Computed properties of Ti3NiAgAl (I4/mmm)

This crystal was derived from Ti3Cu2Al (P4/mmm) by replacing Cu by Ni, then replacing 50% of the Ni by Ag in an ordered pattern.

How was it computed?
The geometry is from r2SCAN (our DFT code, 500 eV cutoff) under symmetry constraints. Single-point runs followed with the hybrid HSE06 (our DFT code). Values from PBEsol (our DFT code) follow a separate relaxation.

Computing times, on virtual CPUs of a shared AMD EPYC server
Method | k-points | One run
r2SCAN (our DFT code) | 8×8×8 | 93 s on 1 CPU
r2SCAN (VASP) | 8×8×8 | not given
PBEsol (our DFT code) | 8×8×8 | 69 s on 1 CPU
r2SCAN+rVV10 (our DFT code) | 8×8×8 | 67 s on 1 CPU
HSE06 (our DFT code) | 8×8×8 | 2 min on 16 CPUs
HSEsol (our DFT code) | 8×8×8 | 94 s on 16 CPUs
One run is the wall time to compute the 12-atom cell from scratch, at fixed geometry with those k-points, plus any analysis of its bands, orbitals and charges, which differs between methods.

The properties listed below are for a state with no moment on Ni. HSE06 tends to make a metal's bands too wide and its moments too large, so a GGA is often nearer to measurement. The density of states is a broadened average over interpolated bands, and can be 20% or more from the value at the Fermi level itself.

What does the calculation predict?
Property | r2SCAN | HSE06 | PBEsol
Formation energy (eV/atom) | −0.170 | n/a | −0.197
Volume per atom (Å³) | 15.46 | n/a | 15.04
Bulk modulus (GPa) | n/a | n/a | 124
Density of states within 0.4 eV of E_F (states/eV per atom) | 0.97 | 0.71 | 1.05

It has no band gap in r2SCAN, and the states at the Fermi level are mainly Ti d. It has none in HSE06 or HSEsol either. The force field EAM disagrees on the volume per atom, giving 16.58 Å³.

What is known of its stability?
At 0 K, the machine-learned potential MACE-MPA-0 finds no imaginary vibration in a supercell of 48 atoms. Its r2SCAN energy of mixing from Ti3Ni2Al and Ti3Ag2Al in the P4/mmm structure is +75 meV/atom.

Where are the atoms?
The crystal is tetragonal (I4/mmm). Its primitive cell in extended XYZ format, in Å:
12
Lattice="-2.8351 2.8351 0 -2.8351 -2.8351 0 2.8351 0 11.5414" pbc="T T T"
Al -1.418 -1.418 5.771
Al -1.418 1.418 5.771
Ti 0 0 0
Ti -2.835 0 0
Ti 0 0 3.816
Ti -2.835 0 3.816
Ti 0 0 7.725
Ti -2.835 0 7.725
Ag -1.418 -1.418 1.946
Ag -1.418 -1.418 9.595
Ni -1.418 1.418 1.578
Ni -1.418 1.418 9.964